Relaxed structures: Cu2HgSiS2Se2

In Cu2HgSiS2Se2, one Si atom in 4 was replaced by B or V. All runs used one cell of 32 atoms, in which the atoms and the lattice relaxed.

Cu2HgSiS2Se2 (C2), relaxed in r2SCAN+D3(BJ)-ATM (our DFT code):
{"group": "C2", "cell": {"a": 11.839, "b": 5.587, "c": 5.593, "beta": 117.38}, "sites": [["Cu", "4c", 0.2498, 0.4967, 0.72], ["Hg", "2a", 0, 0.5043, 0], ["S", "4c", 0.1276, 0.2248, 0.4063], ["Se", "4c", 0.1367, 0.787, 0.8535], ["Si", "2b", 0, 0.0183, 0.5]]}

Cu2HgSiS2Se2 (C2), relaxed in HISS (our DFT code):
{"group": "C2", "cell": {"a": 12.007, "b": 5.573, "c": 5.582, "beta": 116.86}, "sites": [["Cu", "4c", 0.2497, 0.4981, 0.7215], ["Hg", "2a", 0, 0.5025, 0], ["S", "4c", 0.1235, 0.2248, 0.4029], ["Se", "4c", 0.1322, 0.787, 0.8499], ["Si", "2b", 0, 0.0174, 0.5]]}

Cu2HgSiS2Se2 (C2), relaxed in HSE06 (our DFT code):
{"group": "C2", "cell": {"a": 12.03, "b": 5.604, "c": 5.614, "beta": 116.96}, "sites": [["Cu", "4c", 0.2498, 0.4975, 0.7211], ["Hg", "2a", 0, 0.5038, 0], ["S", "4c", 0.1245, 0.2246, 0.4039], ["Se", "4c", 0.1336, 0.7871, 0.8507], ["Si", "2b", 0, 0.0175, 0.5]]}

Cu2HgSiS2Se2 (C2), relaxed in LDA (CP2K):
{"group": "C2", "cell": {"a": 11.752, "b": 5.511, "c": 5.525, "beta": 117.13}, "sites": [["Cu", "4c", 0.25, 0.9975, 0.2787], ["Hg", "2a", 0, 0.5012, 0], ["S", "4c", 0.1294, 0.2271, 0.4067], ["Se", "4c", 0.1376, 0.7852, 0.8569], ["Si", "2b", 0, 0.0189, 0.5]]}

B substituting for Si in Cu2HgSiS2Se2 (C2), 1 in 4, relaxed in r2SCAN (our DFT code):
32
Lattice="2.5589 5.5518 -4.9468 -2.5589 5.5518 4.9468 11.8185 0 -0.0124" pbc="T T T"
Hg 8.592 5.587 -4.86
Cu 4.859 5.475 -3.511
S 8.773 3.924 -2.916
S 3.061 6.785 -2.905
B 7.189 2.906 -2.48
Si 1.279 5.651 -2.473
S 11.317 6.785 -2.054
S 5.605 3.924 -2.043
Cu 3.772 2.764 -1.405
Cu 9.518 5.475 -1.448
Cu 3.712 8.288 -1.29
Se 7.831 1.684 -0.878
Se 2.043 4.377 -0.715
Se 7.892 7.134 -0.731
Se 1.98 9.903 -0.712
Hg 5.786 5.587 -0.099
Hg 0.058 2.803 0.032
Hg 11.76 8.355 -0.045
Se 3.927 1.582 0.719
Se 9.839 4.351 0.7
Se 9.776 9.928 0.703
Se 3.988 7.236 0.865
Cu 8.106 2.736 1.277
Cu 2.312 5.598 1.405
Cu 8.047 8.316 1.392
S 6.371 4.037 1.979
S 0.469 6.811 1.997
Si 4.63 2.887 2.467
Si -1.279 5.651 2.473
S 8.791 6.811 2.937
S 2.888 4.037 2.956
Cu 6.948 5.598 3.529

B substituting for Si in Cu2HgSiS2Se2 (C2), 1 in 4, relaxed in PBEsol (our DFT code):
32
Lattice="2.5405 5.5017 -4.9052 -2.5405 5.5017 4.9052 11.7389 0 -0.0096" pbc="T T T"
Hg 8.518 5.539 -4.825
Cu 4.818 5.423 -3.484
S 8.721 3.895 -2.892
S 3.065 6.732 -2.881
B 7.14 2.885 -2.457
Si 1.27 5.602 -2.453
S 5.559 3.895 -2.022
S 11.214 6.732 -2.033
Cu 3.747 2.736 -1.397
Cu 9.461 5.423 -1.431
Cu 3.692 8.205 -1.282
Se 7.784 1.666 -0.866
Se 2.05 4.328 -0.692
Se 7.855 7.061 -0.707
Se 1.981 9.799 -0.691
Hg 5.762 5.539 -0.09
Hg 0.063 2.778 0.035
Hg 11.675 8.28 -0.045
Se 3.884 1.559 0.698
Se 9.758 4.297 0.681
Se 9.689 9.83 0.682
Se 3.955 7.168 0.857
Cu 8.047 2.704 1.272
Cu 2.292 5.544 1.392
Cu 7.992 8.238 1.387
S 6.35 4.016 1.956
S 0.487 6.762 1.972
Si 4.599 2.867 2.448
Si -1.27 5.604 2.453
S 2.849 4.016 2.94
S 8.711 6.762 2.924
Cu 6.907 5.544 3.504

B substituting for Si in Cu2HgSiS2Se2 (C2), 1 in 4, relaxed in r2SCAN+D3(BJ)-ATM (our DFT code):
32
Lattice="2.5499 5.5306 -4.9274 -2.5499 5.5306 4.9274 11.7671 0 -0.0175" pbc="T T T"
Hg 8.556 5.571 -4.842
Cu 4.835 5.452 -3.498
S 8.737 3.91 -2.91
S 3.051 6.76 -2.893
B 7.159 2.894 -2.472
Si 1.275 5.629 -2.464
S 11.266 6.76 -2.052
S 5.58 3.91 -2.034
Cu 3.754 2.755 -1.399
Cu 9.482 5.452 -1.447
Cu 3.697 8.256 -1.285
Se 7.801 1.677 -0.878
Se 2.035 4.36 -0.71
Se 7.863 7.105 -0.731
Se 1.971 9.864 -0.708
Hg 5.761 5.571 -0.103
Hg 0.059 2.789 0.032
Hg 11.708 8.319 -0.05
Se 3.904 1.575 0.713
Se 9.796 4.333 0.69
Se 9.732 9.89 0.693
Se 3.966 7.208 0.861
Cu 8.07 2.725 1.267
Cu 2.298 5.575 1.399
Cu 8.013 8.285 1.381
S 6.344 4.024 1.964
S 0.467 6.786 1.989
Si 4.609 2.877 2.455
Si -1.275 5.629 2.464
S 2.873 4.024 2.946
S 8.75 6.786 2.921
Cu 6.919 5.575 3.511

B substituting for Si in Cu2HgSiS2Se2 (C2), 1 in 4, relaxed in HSE06 (our DFT code):
32
Lattice="2.5661 5.5431 -4.9483 -2.5661 5.5431 4.9483 11.9442 0 0.0353" pbc="T T T"
Hg 8.65 5.575 -4.854
Cu 4.898 5.465 -3.512
S 8.832 3.924 -2.899
S 3.052 6.773 -2.918
B 7.255 2.914 -2.456
Si 1.283 5.64 -2.474
S 5.678 3.924 -2.014
S 11.458 6.773 -1.995
Cu 3.813 2.759 -1.393
Cu 9.612 5.465 -1.401
Cu 3.749 8.267 -1.274
Se 7.887 1.684 -0.861
Se 2.039 4.362 -0.722
Se 7.952 7.123 -0.711
Se 1.98 9.883 -0.721
Hg 5.861 5.575 -0.059
Hg 0.054 2.805 0.032
Hg 11.89 8.348 0.004
Se 3.992 1.58 0.746
Se 9.964 4.34 0.757
Se 9.905 9.905 0.758
Se 4.057 7.227 0.896
Cu 8.195 2.724 1.309
Cu 2.346 5.594 1.403
Cu 8.132 8.302 1.428
S 6.424 4.031 2.002
S 0.455 6.8 1.986
Si 4.689 2.883 2.492
Si -1.283 5.645 2.474
S 2.954 4.031 2.981
S 8.924 6.8 2.997
Cu 7.032 5.594 3.581

B substituting for Si in Cu2HgSiS2Se2 (C2), 1 in 4, relaxed in LDA (CP2K):
32
Lattice="2.5187 5.4612 -4.8708 -2.5187 5.4612 4.8708 11.6662 0 0.0051" pbc="T T T"
Hg 8.449 5.49 -4.786
Cu 4.786 5.39 -3.456
S 8.666 3.867 -2.862
S 3.043 6.684 -2.851
B 7.092 2.863 -2.433
Si 1.259 5.56 -2.435
S 5.519 3.867 -2.004
S 11.142 6.684 -2.015
Cu 3.711 2.727 -1.379
Cu 9.398 5.39 -1.41
Cu 3.659 8.156 -1.266
Se 7.73 1.652 -0.847
Se 2.023 4.293 -0.68
Se 7.802 7.009 -0.691
Se 1.958 9.727 -0.678
Hg 5.735 5.49 -0.079
Hg 0.059 2.737 0.034
Hg 11.607 8.198 -0.029
Se 3.864 1.548 0.697
Se 9.708 4.266 0.683
Se 9.643 9.755 0.685
Se 3.936 7.113 0.852
Cu 8.007 2.695 1.271
Cu 2.28 5.505 1.379
Cu 7.956 8.188 1.384
S 6.314 3.988 1.954
S 0.488 6.711 1.968
Si 4.574 2.848 2.438
Si -1.259 5.561 2.435
S 2.834 3.988 2.922
S 8.66 6.711 2.908
Cu 6.868 5.505 3.497

V substituting for Si in Cu2HgSiS2Se2 (C2), 1 in 4, spin-polarized, relaxed in r2SCAN (our DFT code):
32
Lattice="2.578 5.6162 -4.9968 -2.578 5.6162 4.9968 11.9354 0 0.0023" pbc="T T T"
Hg 8.653 5.613 -4.927
Cu 4.834 5.644 -3.601
S 3.03 6.889 -2.98
S 9.102 4.101 -2.945
V 7.257 2.917 -2.497
Si 1.289 5.713 -2.498
S 5.411 4.101 -2.05
S 11.484 6.889 -2.015
Cu 3.68 2.808 -1.377
Cu 9.679 5.644 -1.394
Cu 3.718 8.403 -1.426
Se 7.998 1.596 -0.683
Se 1.96 4.4 -0.732
Se 7.936 7.217 -0.727
Se 2.021 10.047 -0.737
Hg 5.861 5.613 -0.067
Hg 11.868 2.819 -0.027
Hg 0.067 8.435 0.029
Se 3.999 1.601 0.729
Se 9.914 4.431 0.739
Se 3.938 7.212 0.685
Se 9.976 10.017 0.734
Cu 8.218 2.787 1.429
Cu 2.27 5.579 1.372
Cu 8.255 8.424 1.38
S 6.429 4.083 2.026
S 0.479 6.863 2.048
Si 4.679 2.91 2.5
Si -1.289 5.713 2.498
S 2.929 4.083 2.973
S 8.878 6.863 2.951
Cu 7.087 5.579 3.627

V substituting for Si in Cu2HgSiS2Se2 (C2), 1 in 4, spin-polarized, relaxed in PBEsol (our DFT code):
32
Lattice="2.5504 5.5607 -4.9537 -2.5504 5.5607 4.9537 11.8432 0 0.0207" pbc="T T T"
Hg 8.556 5.53 -4.879
Cu 4.791 5.588 -3.573
S 3.027 6.837 -2.95
S 9.027 4.047 -2.881
V 7.197 2.886 -2.466
Si 1.275 5.66 -2.477
S 5.367 4.047 -2.052
S 11.367 6.837 -1.983
Cu 3.652 2.777 -1.361
Cu 9.602 5.588 -1.36
Cu 3.682 8.323 -1.398
Se 7.93 1.588 -0.671
Se 1.965 4.355 -0.703
Se 7.883 7.138 -0.692
Se 2.011 9.938 -0.709
Hg 5.837 5.53 -0.054
Hg 11.795 2.784 -0.003
Hg 0.048 8.345 0.024
Se 3.96 1.577 0.712
Se 9.832 4.377 0.73
Se 3.913 7.149 0.691
Se 9.878 9.916 0.724
Cu 8.161 2.762 1.419
Cu 2.258 5.536 1.369
Cu 8.192 8.338 1.382
S 6.407 4.055 2.021
S 0.502 6.812 2.029
Si 4.646 2.883 2.487
Si -1.275 5.659 2.477
S 8.791 6.812 2.945
S 2.886 4.055 2.954
Cu 7.035 5.536 3.605

V substituting for Si in Cu2HgSiS2Se2 (C2), 1 in 4, spin-polarized, relaxed in r2SCAN+D3(BJ)-ATM (our DFT code):
32
Lattice="2.5689 5.5957 -4.9775 -2.5689 5.5957 4.9775 11.878 0 -0.0055" pbc="T T T"
Hg 8.611 5.593 -4.918
Cu 4.813 5.623 -3.592
S 3.019 6.865 -2.973
S 9.061 4.088 -2.94
V 7.223 2.907 -2.492
Si 1.284 5.692 -2.489
S 5.385 4.088 -2.043
S 11.428 6.865 -2.01
Cu 3.664 2.795 -1.373
Cu 9.634 5.623 -1.391
Cu 3.701 8.372 -1.425
Se 7.963 1.591 -0.683
Se 1.954 4.382 -0.729
Se 7.901 7.19 -0.727
Se 2.017 10.009 -0.734
Hg 5.836 5.593 -0.065
Hg 11.809 2.811 -0.035
Hg 0.069 8.406 0.03
Se 3.977 1.594 0.721
Se 9.861 4.414 0.728
Se 3.915 7.186 0.677
Se 9.924 9.977 0.724
Cu 8.177 2.776 1.419
Cu 2.256 5.557 1.362
Cu 8.213 8.39 1.368
S 6.399 4.07 2.013
S 0.478 6.839 2.038
Si 4.655 2.899 2.486
Si -1.284 5.693 2.489
S 8.831 6.839 2.934
S 2.91 4.07 2.959
Cu 7.053 5.557 3.61

V substituting for Si in Cu2HgSiS2Se2 (C2), 1 in 4, spin-polarized, relaxed in HISS (our DFT code):
32
Lattice="2.5687 5.5944 -4.9743 -2.5687 5.5944 4.9743 12.0257 0 0.0712" pbc="T T T"
Hg 8.626 5.598 -4.916
Cu 4.848 5.618 -3.58
S 2.999 6.858 -2.977
S 9.096 4.103 -2.941
V 7.297 2.907 -2.452
Si 1.284 5.687 -2.487
S 5.498 4.103 -1.962
S 11.595 6.858 -1.927
Cu 3.699 2.796 -1.353
Cu 3.722 8.375 -1.402
Cu 9.747 5.618 -1.323
Se 7.995 1.576 -0.658
Se 1.948 4.387 -0.74
Se 7.973 7.195 -0.698
Se 1.993 10.002 -0.741
Hg 5.969 5.598 0.013
Hg 0.046 8.405 0.02
Hg 11.98 2.811 0.051
Se 4.031 7.171 0.729
Se 4.053 1.6 0.769
Se 10.033 4.407 0.812
Se 10.078 9.981 0.811
Cu 2.282 5.556 1.379
Cu 8.327 8.391 1.424
Cu 8.304 2.78 1.473
S 6.457 4.056 2.048
S 0.453 6.843 2.022
Si 4.729 2.892 2.523
Si -1.284 5.689 2.487
S 3 4.056 2.997
S 9.004 6.843 3.023
Cu 7.175 5.556 3.666

V substituting for Si in Cu2HgSiS2Se2 (C2), 1 in 4, spin-polarized, relaxed in HSE06 (our DFT code):
32
Lattice="2.5808 5.6246 -5.0009 -2.5808 5.6246 5.0009 12.0451 0 0.0522" pbc="T T T"
Hg 8.665 5.635 -4.939
Cu 4.864 5.646 -3.6
S 9.121 4.119 -2.956
S 3.02 6.893 -2.99
V 7.313 2.92 -2.474
Si 1.29 5.718 -2.5
S 5.505 4.119 -1.993
S 11.606 6.893 -1.959
Cu 3.714 2.811 -1.369
Cu 3.736 8.416 -1.414
Cu 9.762 5.646 -1.348
Se 8.026 1.591 -0.673
Se 1.965 4.409 -0.742
Se 7.996 7.234 -0.709
Se 2.011 10.056 -0.744
Hg 11.997 2.831 0.031
Hg 5.96 5.635 -0.009
Hg 0.048 8.456 0.021
Se 4.019 7.215 0.725
Se 4.049 1.609 0.761
Se 10.034 4.431 0.796
Se 10.08 10.034 0.794
Cu 2.286 5.583 1.383
Cu 8.331 8.435 1.421
Cu 8.31 2.791 1.466
S 6.473 4.081 2.048
S 0.461 6.878 2.035
Si 4.732 2.91 2.527
Si -1.29 5.72 2.5
S 2.991 4.081 3.005
S 9.003 6.878 3.018
Cu 7.178 5.583 3.671
